Relaxed structures: Y2Sc3N5

The amount of C in Y2Sc3N5 was varied, by putting it in place of one N atom (site 1 of 3) in cells of 20 and 10 atoms. In each cell the atoms and the lattice relaxed.

C substituting for N (site 1 of 3) in Y2Sc3N5 (Immm), 10% C, spin-polarized, relaxed in PBE (VASP):
{"group": "C2/m", "cell": {"a": 5.766, "b": 16.64, "c": 5.766, "beta": 109.86}, "sites": [["C", "2b", 0, 0.5, 0], ["N", "2c", 0, 0, 0.5], ["N", "4g", 0, 0.101, 0], ["N", "4g", 0, 0.2923, 0], ["N", "4h", 0, 0.2069, 0.5], ["N", "4h", 0, 0.3991, 0.5], ["Sc", "4i", 0.2486, 0, 0.2513], ["Sc", "8j", 0.249, 0.2995, 0.7521], ["Y", "8j", 0.2479, 0.1035, 0.7476]]}

C substituting for N (site 1 of 3) in Y2Sc3N5 (Immm), 20% C, relaxed in PBE (VASP):
10
Lattice="-3.3129 0 0 0 4.7306 0 1.6564 -2.3653 -8.3951" pbc="T T T"
N 0 2.365 -6.678
Y 0 0 -6.611
Sc -1.656 2.365 -5.037
N -1.656 0 -4.905
N 0 2.365 -3.49
Sc 0 0 -3.358
Y -1.656 2.365 -1.784
N -1.656 0 -1.717
Sc 0 0 0
C 0 2.365 0
